Computed properties of MoW5Ir4Ni2 (Cm)

This crystal was derived from Mo3Ru2Ni (P-6m2; itself made from Ru by substitution) by replacing Ru by Ir, then replacing 83.3% of the Mo by W in an ordered pattern.

How was it computed?
Our DFT code relaxed the cell in r2SCAN, with our DFT code's soft PAW datasets, plane waves to 500 eV, Gaussian smearing of 0.1 eV. That geometry also served for the hybrid HSE06 (our DFT code). A copy was also relaxed with PBEsol (our DFT code).

Computing times, on virtual CPUs of a shared AMD EPYC server
Method | k-points | One run
r2SCAN (our DFT code) | 11×11×11 | 4.4 min on 8 CPUs
r2SCAN (VASP) | 11×11×11 | not given
PBEsol (our DFT code) | 11×11×11 | 4.2 min on 12 CPUs
HSE06 (our DFT code) | 10×10×10 | 3.8 min on 16 CPUs
One run is the wall time to compute the 12-atom cell from scratch, at fixed geometry with those k-points, plus any analysis of its bands, orbitals and charges, which differs between methods.

The properties listed below are for a state with no moment on Ni. HSE06 tends to make a metal's bands too wide and its moments too large, so a GGA is often nearer to measurement. The density of states is a broadened average over interpolated bands, and can be 20% or more from the value at the Fermi level itself.

Where are the atoms?
The crystal is monoclinic (Cm). Its primitive cell in extended XYZ format, in Å:
12
Lattice="-1.377 2.3851 0 -4.1442 -2.3927 -0.0002 2.7611 0.0041 13.1356" pbc="T T T"
Ni -1.365 0.802 13.129
Ni -1.387 0.789 0
W 0.002 1.591 11.048
W -1.382 -0.798 11.054
W -1.385 -0.799 2.089
W 0.003 1.592 6.567
W -1.38 -0.797 6.564
Mo -4.139 -0.8 2.084
Ir -2.763 -1.596 4.33
Ir -1.38 0.793 4.327
Ir 1.38 0.797 8.809
Ir -1.381 0.793 8.811

What does the calculation predict?
Property | r2SCAN | HSE06 | PBEsol
Formation energy (eV/atom) | −0.009 | n/a | −0.053
Volume per atom (Å³) | 14.43 | n/a | 14.26
Density of states within 0.4 eV of E_F (states/eV per atom) | 0.71 | 0.57 | 0.75

It has no band gap in r2SCAN, and the states at the Fermi level are mainly W d and Ir d. It has none in HSE06 either.

What is known of its stability?
At 0 K, the machine-learned potential MACE-MPA-0 finds no imaginary vibration in a supercell of 48 atoms.